Relaxed structures from a DFT study of interstitial B in Ge (Fd-3m)

They can include metastable forms, forms that only their symmetry keeps from distorting, and reference structures, such as a clean host or a free molecule. Many lattices were held, and may come from another functional.

A supercell with the defect (1 B and 64 Ge atoms, charge +1), relaxed in r2SCAN:
65
Lattice="0 0 11.3609 0 -11.3609 0 11.3609 0 0" pbc="T T T"
Ge 0.734 -10.722 0.736
Ge 6.385 -10.688 0.712
Ge 3.553 -7.805 0.716
Ge 9.161 -7.786 0.736
Ge 0.716 -4.968 0.717
Ge 6.372 -4.963 0.71
Ge 3.559 -2.148 0.711
Ge 9.193 -2.137 0.712
Ge 4.977 -9.227 2.12
Ge 2.137 -6.385 2.136
Ge 4.973 -3.549 2.141
Ge 10.656 -3.543 2.121
Ge 7.811 -0.71 2.149
Ge 10.649 -9.233 2.159
Ge 7.761 -6.344 2.177
Ge 2.176 -0.76 2.177
Ge 9.228 -10.654 3.57
Ge 3.577 -10.648 3.577
Ge 0.717 -7.804 3.554
Ge 6.372 -7.811 3.558
Ge 3.554 -4.967 3.554
Ge 9.235 -4.944 3.577
Ge 0.71 -2.148 3.56
Ge 6.393 -2.13 3.563
Ge 2.12 -9.227 4.978
Ge 7.79 -9.232 4.967
Ge 4.972 -6.381 4.972
Ge 10.655 -6.401 4.978
Ge 2.14 -3.549 4.973
Ge 7.814 -3.515 5.008
Ge 5.006 -0.708 5.006
Ge 10.65 -0.73 4.968
Ge 0.711 -10.688 6.386
Ge 6.439 -10.653 6.44
Ge 3.558 -7.81 6.373
Ge 9.193 -7.809 6.384
Ge 0.709 -4.961 6.373
Ge 6.391 -4.959 6.392
Ge 3.562 -2.13 6.392
Ge 9.227 -2.08 6.441
Ge 10.516 -9.363 7.775
Ge 4.966 -9.231 7.791
Ge 7.81 -6.373 7.81
Ge 2.175 -6.344 7.761
Ge 10.65 -3.553 7.792
Ge 5.006 -3.514 7.815
Ge 2.149 -0.711 7.811
Ge 7.947 -0.572 7.949
Ge 3.57 -10.654 9.228
B 9.184 -10.696 9.185
Ge 0.735 -7.786 9.161
Ge 6.385 -7.809 9.194
Ge 9.228 -4.952 9.228
Ge 3.576 -4.944 9.235
Ge 0.712 -2.136 9.195
Ge 6.44 -2.08 9.229
Ge 10.431 -9.451 10.432
Ge 7.774 -9.364 10.518
Ge 10.517 -0.747 10.518
Ge 2.158 -9.234 10.649
Ge 10.648 -6.363 10.649
Ge 4.977 -6.401 10.655
Ge 7.79 -3.555 10.65
Ge 2.12 -3.543 10.656
Ge 4.967 -0.73 10.651

A supercell with the defect (1 B and 216 Ge atoms, charge +1), relaxed in r2SCAN:
217
Lattice="0 0 17.0413 0 -17.0413 0 17.0413 0 0" pbc="T T T"
Ge 0.725 -16.405 0.727
Ge 12.059 -16.374 0.705
Ge 6.393 -16.337 0.708
Ge 3.559 -13.486 0.715
Ge 9.224 -13.496 0.705
Ge 14.833 -13.469 0.732
Ge 6.389 -10.652 0.707
Ge 0.718 -10.639 0.718
Ge 12.047 -10.633 0.702
Ge 3.551 -7.812 0.707
Ge 9.22 -7.81 0.706
Ge 14.907 -7.809 0.708
Ge 0.706 -4.977 0.706
Ge 6.392 -4.98 0.705
Ge 12.057 -4.983 0.711
Ge 3.567 -2.151 0.701
Ge 9.219 -2.145 0.71
Ge 14.87 -2.143 0.705
Ge 4.973 -14.916 2.129
Ge 10.655 -14.908 2.116
Ge 2.131 -12.069 2.133
Ge 7.807 -12.071 2.13
Ge 4.969 -9.23 2.13
Ge 10.636 -9.219 2.134
Ge 16.325 -9.224 2.131
Ge 2.129 -6.391 2.13
Ge 7.807 -6.391 2.132
Ge 13.486 -6.39 2.131
Ge 4.979 -3.561 2.132
Ge 10.644 -3.555 2.131
Ge 16.333 -3.544 2.116
Ge 7.81 -0.713 2.13
Ge 13.484 -0.716 2.144
Ge 16.325 -14.911 2.164
Ge 13.425 -12.034 2.167
Ge 2.164 -0.771 2.169
Ge 9.238 -16.337 3.541
Ge 6.389 -13.494 3.549
Ge 6.39 -7.812 3.549
Ge 3.552 -4.976 3.549
Ge 14.907 -4.964 3.541
Ge 3.558 -16.331 3.557
Ge 14.903 -16.341 3.567
Ge 0.718 -13.484 3.562
Ge 12.048 -13.499 3.568
Ge 3.552 -10.651 3.551
Ge 9.225 -10.651 3.55
Ge 14.914 -10.645 3.556
Ge 0.709 -7.811 3.551
Ge 12.068 -7.809 3.551
Ge 9.229 -4.974 3.553
Ge 0.704 -2.153 3.567
Ge 6.393 -2.134 3.55
Ge 12.063 -2.14 3.555
Ge 2.129 -14.916 4.975
Ge 7.81 -14.913 4.965
Ge 13.482 -14.911 4.979
Ge 4.969 -12.071 4.971
Ge 10.636 -12.067 4.982
Ge 16.325 -12.07 4.977
Ge 2.128 -9.231 4.971
Ge 7.806 -9.229 4.972
Ge 13.485 -9.224 4.977
Ge 4.97 -6.392 4.971
Ge 10.648 -6.389 4.975
Ge 16.326 -6.387 4.966
Ge 2.132 -3.563 4.981
Ge 7.81 -3.551 4.974
Ge 13.488 -3.552 4.973
Ge 4.977 -0.715 4.979
Ge 10.648 -0.712 4.973
Ge 16.33 -0.717 4.979
Ge 0.709 -16.336 6.392
Ge 6.4 -16.336 6.398
Ge 12.067 -16.336 6.394
Ge 3.551 -13.493 6.389
Ge 9.22 -13.495 6.391
Ge 14.907 -13.493 6.393
Ge 0.708 -10.651 6.39
Ge 6.39 -10.652 6.389
Ge 12.068 -10.65 6.392
Ge 3.551 -7.813 6.388
Ge 9.229 -7.811 6.39
Ge 14.909 -7.803 6.398
Ge 0.708 -4.98 6.391
Ge 6.391 -4.973 6.39
Ge 12.07 -4.971 6.394
Ge 3.552 -2.134 6.392
Ge 9.232 -2.132 6.393
Ge 14.907 -2.136 6.393
Ge 4.964 -14.913 7.812
Ge 10.641 -14.913 7.807
Ge 16.326 -14.915 7.809
Ge 2.129 -12.071 7.81
Ge 7.807 -12.069 7.81
Ge 13.485 -12.07 7.812
Ge 4.97 -9.23 7.809
Ge 10.648 -9.226 7.812
Ge 16.325 -9.235 7.814
Ge 2.13 -6.392 7.809
Ge 7.81 -6.389 7.812
Ge 13.49 -6.376 7.825
Ge 4.973 -3.551 7.812
Ge 16.327 -3.557 7.808
Ge 10.653 -3.547 7.817
Ge 2.129 -0.713 7.811
Ge 7.825 -0.71 7.826
Ge 13.489 -0.711 7.814
Ge 3.544 -16.337 9.236
Ge 14.911 -16.333 9.231
Ge 0.706 -13.495 9.223
Ge 6.392 -13.496 9.221
Ge 12.057 -13.49 9.218
Ge 3.552 -10.651 9.225
Ge 14.906 -10.66 9.237
Ge 9.229 -10.649 9.227
Ge 0.708 -7.81 9.221
Ge 6.391 -7.811 9.228
Ge 12.07 -7.807 9.23
Ge 3.554 -4.974 9.227
Ge 9.232 -4.97 9.23
Ge 14.91 -4.952 9.25
Ge 0.712 -2.143 9.219
Ge 6.397 -2.133 9.23
Ge 12.074 -2.128 9.237
Ge 9.253 -16.336 9.251
Ge 7.807 -14.914 10.643
Ge 13.467 -14.915 10.635
Ge 4.979 -12.069 10.64
Ge 10.644 -12.07 10.646
Ge 2.132 -9.22 10.638
Ge 7.81 -9.227 10.65
Ge 13.487 -9.228 10.649
Ge 4.973 -6.39 10.65
Ge 16.327 -6.393 10.644
Ge 2.129 -3.556 10.645
Ge 4.972 -0.712 10.648
Ge 16.325 -0.732 10.638
Ge 2.116 -14.907 10.656
Ge 16.333 -12.086 10.657
Ge 10.652 -6.385 10.654
Ge 7.816 -3.547 10.654
Ge 13.492 -3.519 10.682
Ge 10.683 -0.708 10.684
Ge 0.704 -10.634 12.048
Ge 0.709 -16.372 12.059
Ge 6.395 -16.337 12.064
Ge 12.118 -16.334 12.116
Ge 3.567 -13.5 12.05
Ge 9.219 -13.49 12.056
Ge 14.87 -13.496 12.058
Ge 6.393 -10.651 12.067
Ge 12.063 -10.646 12.062
Ge 3.552 -7.809 12.067
Ge 9.232 -7.808 12.068
Ge 14.907 -7.808 12.065
Ge 0.712 -4.982 12.058
Ge 6.397 -4.971 12.068
Ge 12.074 -4.964 12.073
Ge 3.558 -2.142 12.059
Ge 9.239 -2.128 12.073
Ge 14.906 -2.086 12.116
Ge 2.164 -12.032 13.43
Ge 16.193 -15.05 13.453
Ge 4.978 -14.912 13.483
Ge 10.634 -14.915 13.468
Ge 7.81 -12.071 13.488
Ge 13.484 -12.057 13.485
Ge 4.977 -9.223 13.486
Ge 10.648 -9.228 13.489
Ge 16.33 -9.222 13.484
Ge 2.129 -6.39 13.488
Ge 7.825 -6.375 13.491
Ge 13.489 -6.387 13.49
Ge 4.972 -3.553 13.489
Ge 16.325 -3.563 13.469
Ge 10.683 -3.517 13.493
Ge 2.145 -0.718 13.483
Ge 7.813 -0.711 13.49
Ge 13.62 -0.574 13.627
Ge 0.725 -13.474 14.837
B 14.87 -16.381 14.861
Ge 3.567 -16.342 14.9
Ge 9.232 -16.333 14.909
Ge 6.393 -13.494 14.906
Ge 12.059 -13.496 14.869
Ge 9.238 -10.66 14.905
Ge 3.558 -10.645 14.911
Ge 14.903 -10.635 14.901
Ge 0.709 -7.809 14.907
Ge 6.4 -7.803 14.906
Ge 12.067 -7.807 14.906
Ge 3.544 -4.965 14.905
Ge 9.253 -4.951 14.906
Ge 14.911 -4.97 14.909
Ge 0.709 -2.142 14.871
Ge 6.395 -2.137 14.905
Ge 12.118 -2.086 14.908
Ge 16.105 -15.129 16.113
Ge 13.45 -15.057 16.185
Ge 16.193 -0.748 16.192
Ge 2.159 -14.916 16.326
Ge 7.807 -14.915 16.327
Ge 4.973 -12.072 16.327
Ge 10.655 -12.085 16.335
Ge 16.326 -12.038 16.332
Ge 2.129 -9.226 16.327
Ge 7.81 -9.236 16.329
Ge 13.482 -9.222 16.332
Ge 4.964 -6.389 16.329
Ge 10.642 -6.394 16.33
Ge 16.326 -6.392 16.328
Ge 7.807 -3.558 16.329
Ge 13.467 -3.567 16.327
Ge 2.116 -3.545 16.335
Ge 4.978 -0.718 16.33
Ge 10.634 -0.733 16.327

A supercell with the defect (1 B and 64 Ge atoms, charge +1), relaxed in HSE06 with r2SCAN's correction to the forces for the k-mesh:
65
Lattice="0 0 11.3504 0 -11.3504 0 11.3504 0 0" pbc="T T T"
Ge 0.729 -10.727 0.729
Ge 6.376 -10.684 0.702
Ge 3.542 -7.806 0.707
Ge 9.135 -7.782 0.731
Ge 0.708 -4.973 0.707
Ge 6.359 -4.964 0.699
Ge 3.55 -2.154 0.701
Ge 9.18 -2.139 0.702
Ge 4.965 -9.226 2.111
Ge 10.63 -9.231 2.146
Ge 2.126 -6.385 2.127
Ge 4.96 -3.551 2.132
Ge 10.636 -3.546 2.11
Ge 7.795 -0.716 2.141
Ge 7.739 -6.34 2.172
Ge 2.168 -0.77 2.172
Ge 0.709 -7.805 3.54
Ge 6.359 -7.813 3.549
Ge 3.544 -4.97 3.542
Ge 0.701 -2.155 3.549
Ge 9.214 -10.651 3.557
Ge 3.567 -10.645 3.567
Ge 9.219 -4.946 3.566
Ge 6.38 -2.135 3.552
Ge 2.109 -9.224 4.968
Ge 7.778 -9.229 4.957
Ge 4.959 -6.381 4.961
Ge 10.637 -6.402 4.966
Ge 2.131 -3.552 4.962
Ge 7.801 -3.515 4.998
Ge 4.995 -0.712 4.997
Ge 10.633 -0.733 4.958
Ge 0.703 -10.683 6.375
Ge 6.43 -10.651 6.429
Ge 3.55 -7.812 6.358
Ge 9.18 -7.811 6.374
Ge 0.7 -4.963 6.357
Ge 6.379 -4.961 6.378
Ge 3.552 -2.135 6.379
Ge 9.213 -2.083 6.43
Ge 2.168 -6.341 7.743
Ge 10.494 -9.365 7.771
Ge 4.955 -9.229 7.78
Ge 7.794 -6.373 7.796
Ge 10.632 -3.555 7.78
Ge 4.995 -3.516 7.801
Ge 2.137 -0.716 7.797
Ge 7.937 -0.572 7.94
Ge 0.73 -7.784 9.137
Ge 3.558 -10.652 9.212
B 9.178 -10.688 9.175
Ge 6.376 -7.811 9.179
Ge 9.213 -4.956 9.211
Ge 3.567 -4.945 9.219
Ge 0.702 -2.138 9.181
Ge 6.43 -2.084 9.212
Ge 10.431 -9.43 10.434
Ge 7.769 -9.365 10.498
Ge 10.493 -0.742 10.497
Ge 2.144 -9.232 10.632
Ge 4.965 -6.402 10.637
Ge 10.629 -6.367 10.632
Ge 7.777 -3.556 10.633
Ge 2.108 -3.545 10.639
Ge 4.955 -0.733 10.634

A supercell with the defect (1 B and 64 Ge atoms, charge +1), relaxed in PBEsol with r2SCAN's correction to the forces for the k-mesh:
65
Lattice="0 0 11.4023 0 -11.4023 0 11.4023 0 0" pbc="T T T"
Ge 0.732 -10.8 0.73
Ge 6.411 -10.732 0.696
Ge 3.553 -7.843 0.709
Ge 9.156 -7.821 0.73
Ge 0.71 -5.001 0.709
Ge 6.385 -4.987 0.699
Ge 3.566 -2.169 0.699
Ge 9.224 -2.142 0.696
Ge 4.988 -9.27 2.112
Ge 10.676 -9.276 2.149
Ge 2.137 -6.413 2.139
Ge 4.982 -3.568 2.141
Ge 10.682 -3.561 2.112
Ge 7.831 -0.719 2.148
Ge 7.769 -6.361 2.191
Ge 2.189 -0.781 2.191
Ge 3.59 -10.691 3.588
Ge 9.254 -10.702 3.573
Ge 6.385 -7.853 3.564
Ge 0.71 -7.843 3.551
Ge 3.562 -4.992 3.56
Ge 9.265 -4.964 3.588
Ge 0.7 -2.169 3.564
Ge 6.409 -2.144 3.566
Ge 2.11 -9.27 4.99
Ge 7.812 -9.274 4.981
Ge 4.982 -6.411 4.984
Ge 10.682 -6.44 4.99
Ge 2.139 -3.568 4.984
Ge 7.833 -3.528 5.024
Ge 5.022 -0.717 5.024
Ge 10.679 -0.738 4.981
Ge 0.698 -10.732 6.41
Ge 3.566 -7.853 6.383
Ge 9.224 -7.855 6.41
Ge 0.7 -4.987 6.383
Ge 6.409 -4.986 6.407
Ge 3.568 -2.144 6.407
Ge 6.467 -10.707 6.465
Ge 9.248 -2.087 6.465
Ge 10.518 -9.434 7.828
Ge 4.979 -9.274 7.813
Ge 2.189 -6.361 7.771
Ge 7.831 -6.404 7.832
Ge 10.679 -3.571 7.813
Ge 5.022 -3.528 7.835
Ge 2.146 -0.719 7.832
Ge 7.993 -0.557 7.995
B 9.235 -10.719 9.235
Ge 6.411 -7.855 9.222
Ge 0.732 -7.821 9.154
Ge 0.698 -2.142 9.222
Ge 6.467 -2.087 9.247
Ge 3.575 -10.702 9.252
Ge 3.59 -4.964 9.263
Ge 9.254 -4.979 9.252
Ge 7.826 -9.434 10.52
Ge 10.532 -9.424 10.53
Ge 10.518 -0.724 10.52
Ge 2.147 -9.276 10.678
Ge 4.988 -6.44 10.684
Ge 10.676 -6.403 10.678
Ge 2.11 -3.561 10.684
Ge 7.812 -3.571 10.68
Ge 4.979 -0.738 10.68
